Relaxed structures: CuBS2

In CuBS2, one S atom in 16 was replaced by O, Se or Br. All runs used one cell of 32 atoms, in which the atoms and the lattice relaxed.

O substituting for S in CuBS2 (I-42d), 1 in 16, relaxed in r2SCAN:
32
Lattice="4.9757 5.0306 0.0459 4.9757 -5.0306 0.0459 -5.0593 0 -8.9347" pbc="T T T"
B 2.384 -2.501 -8.864
Cu -0.022 4.925 -8.857
Cu 0.118 0.249 -8.727
S 1.595 3.746 -7.859
S 3.457 1.234 -7.784
S -1.585 1.264 -7.819
S 1.414 -1.247 -7.742
Cu -0.006 2.541 -6.757
B -2.528 -0.026 -6.709
B 2.436 0.028 -6.656
Cu -0.077 -2.541 -6.628
S 3.686 -0.992 -5.555
S 1.192 -4.079 -5.544
S -1.302 -0.992 -5.533
S 1.192 1.028 -5.544
Cu 2.461 -2.541 -4.46
B -0.053 0.028 -4.432
B 4.912 -0.026 -4.379
Cu 2.39 2.541 -4.331
S 3.903 -3.797 -3.258
S 0.97 -1.247 -3.346
S 3.968 1.264 -3.269
S 5.765 -1.285 -3.183
Cu 2.265 0.249 -2.361
Cu 7.381 -0.106 -2.185
B 4.975 2.529 -2.178
B 4.705 -2.485 -1.953
O 3.721 -1.949 -1.077
S 6.289 1.585 -1.127
S 3.721 3.506 -1.077
S 1.154 1.585 -1.027
B 2.737 -2.485 -0.201

O substituting for S in CuBS2 (I-42d), 1 in 16, relaxed in PBEsol:
32
Lattice="4.9381 4.9755 0.0433 4.9381 -4.9755 0.0433 -5.0166 0 -8.9137" pbc="T T T"
B 2.367 -2.474 -8.848
Cu -0.019 4.869 -8.834
Cu 0.128 0.266 -8.691
S -1.574 1.25 -7.798
S 3.441 1.222 -7.769
S 1.576 3.696 -7.839
S 1.399 -1.234 -7.724
Cu -0.008 2.503 -6.751
B -2.51 -0.031 -6.69
Cu -0.072 -2.514 -6.613
B 2.421 0.026 -6.643
S 1.185 -4.028 -5.533
S -1.293 -0.993 -5.518
S 3.664 -0.993 -5.548
S 1.185 1.024 -5.533
Cu 2.443 -2.514 -4.453
B -0.05 0.026 -4.424
B 4.881 -0.031 -4.377
Cu 2.379 2.503 -4.315
S 3.869 -3.753 -3.254
S 0.972 -1.234 -3.343
S 3.945 1.25 -3.268
S 5.733 -1.28 -3.184
Cu 2.242 0.266 -2.376
Cu 7.328 -0.106 -2.189
B 4.942 2.502 -2.175
B 4.672 -2.452 -1.955
O 3.694 -1.906 -1.076
S 6.247 1.559 -1.128
S 3.694 3.475 -1.076
S 1.14 1.559 -1.025
B 2.715 -2.452 -0.197

Se substituting for S in CuBS2 (I-42d), 1 in 16, relaxed in r2SCAN:
32
Lattice="5.0208 4.9955 -0.0105 5.0208 -4.9955 -0.0105 -5.0018 0 -9.0644" pbc="T T T"
Cu 0.078 0.075 -8.988
B 2.472 2.476 -9.027
S 1.55 -1.259 -7.929
S 3.493 1.238 -7.93
S -1.523 1.252 -7.921
S 1.5 3.745 -7.923
Cu 0.015 -2.509 -6.818
B -2.51 -0.006 -6.798
B 2.532 -0.018 -6.794
Cu 0.004 2.482 -6.788
S 1.267 -4.015 -5.674
S -1.247 -0.994 -5.69
S 3.781 -0.994 -5.659
S 1.267 0.965 -5.674
B 0.002 -0.018 -4.555
B 5.044 -0.006 -4.551
Cu 2.53 2.482 -4.561
Cu 2.52 -2.509 -4.531
S 4.062 -3.757 -3.429
S 0.984 -1.259 -3.42
S 6.055 -1.251 -3.436
S 4.058 1.252 -3.428
Cu 2.456 0.075 -2.361
B 5.083 -2.519 -2.332
Cu 7.552 0.017 -2.285
B 5.023 2.497 -2.277
Se 3.768 -1.457 -1.142
S 1.262 1.508 -1.139
S 6.275 1.508 -1.145
S 3.768 3.478 -1.142
Cu 5.004 -4.978 -0.01
B 2.513 2.497 -0.007

Se substituting for S in CuBS2 (I-42d), 1 in 16, relaxed in PBEsol:
32
Lattice="4.9738 4.9465 -0.01 4.9738 -4.9465 -0.01 -4.9558 0 -9.0436" pbc="T T T"
Cu 0.079 0.077 -8.962
B 2.447 2.451 -9.005
S 1.527 -1.247 -7.909
S -1.504 1.241 -7.902
S 3.468 1.226 -7.912
S 1.475 3.709 -7.905
Cu 0.014 -2.486 -6.803
B -2.488 -0.007 -6.783
B 2.509 -0.018 -6.776
Cu 0.004 2.457 -6.772
S 1.255 -3.967 -5.661
S -1.236 -0.994 -5.678
S 1.255 0.963 -5.661
S 3.746 -0.994 -5.644
Cu 2.496 -2.486 -4.519
B 0.001 -0.018 -4.546
B 4.998 -0.007 -4.539
Cu 2.506 2.457 -4.55
S 4.015 -3.721 -3.42
S 0.983 -1.247 -3.413
S 6.008 -1.238 -3.427
S 4.013 1.241 -3.42
Cu 2.431 0.077 -2.36
B 5.036 -2.495 -2.327
Cu 7.482 0.017 -2.279
B 4.977 2.474 -2.271
Se 3.733 -1.433 -1.139
S 1.247 1.486 -1.135
S 6.218 1.486 -1.143
S 3.733 3.452 -1.139
Cu 4.957 -4.929 -0.009
B 2.488 2.474 -0.008

Br substituting for S in CuBS2 (I-42d), 1 in 16, spin-polarized, relaxed in r2SCAN:
32
Lattice="5.0259 4.9757 -0.0012 5.0609 -5.012 -0.0941 -4.9571 -0.0671 -9.1125" pbc="T T T"
Cu 4.998 -0.07 -9.201
Cu 0.125 0.02 -9
B 2.406 2.438 -9.014
S 1.639 -1.345 -8.042
S 3.516 1.194 -8.001
S -1.489 1.163 -7.934
S 1.446 3.684 -7.915
Cu 0.062 -2.54 -6.932
B 2.573 -0.084 -6.877
B -2.509 -0.078 -6.812
Cu -0.023 2.428 -6.768
S 1.334 -4.041 -5.783
S 1.264 0.835 -5.789
S -1.278 -1.141 -5.725
S 3.83 -1.044 -5.713
B -0.004 -0.166 -4.661
Cu 2.608 -2.609 -4.562
B 5.119 -0.046 -4.649
Cu 2.373 2.274 -4.427
S 4.288 -3.821 -3.61
S 1.044 -1.33 -3.478
S 6.182 -1.158 -3.484
S 4.15 1.193 -3.465
B 0.795 2.043 -2.863
Cu 2.256 0.373 -2.592
Cu 7.715 0.109 -2.337
B 5.071 2.454 -2.308
S 6.295 1.475 -1.151
S 3.778 3.428 -1.168
Br 3.624 -1.453 -1.139
S 1.182 1.553 -1.024
B 2.52 2.463 -0.002

Br substituting for S in CuBS2 (I-42d), 1 in 16, spin-polarized, relaxed in PBEsol (doubtful):
32
Lattice="4.9698 4.9199 0.0071 5.0163 -4.9679 -0.0921 -4.9165 -0.0667 -9.0736" pbc="T T T"
Cu 4.935 -0.084 -9.15
B -2.419 2.362 -9.068
Cu 0.102 -0.016 -8.968
B 2.373 2.404 -8.975
S 1.614 -1.341 -8.002
S 3.48 1.176 -7.963
S -1.467 1.141 -7.894
S 1.412 3.644 -7.88
Cu 0.052 -2.516 -6.904
B -2.493 -0.081 -6.78
B 2.54 -0.088 -6.838
Cu -0.03 2.401 -6.728
S 1.322 -3.991 -5.761
S 1.24 0.828 -5.754
S -1.281 -1.156 -5.687
S 3.786 -1.049 -5.682
B -0.009 -0.176 -4.634
B 5.063 -0.045 -4.623
Cu 2.583 -2.596 -4.536
Cu 2.34 2.254 -4.393
S 4.245 -3.786 -3.588
S 1.045 -1.32 -3.46
S 6.125 -1.129 -3.458
S 4.099 1.167 -3.442
B 0.795 2.036 -2.843
Cu 2.216 0.379 -2.581
Cu 7.644 0.107 -2.314
B 5.017 2.421 -2.286
Br 3.593 -1.451 -1.166
S 3.735 3.393 -1.16
S 6.228 1.435 -1.137
S 1.162 1.533 -1.011
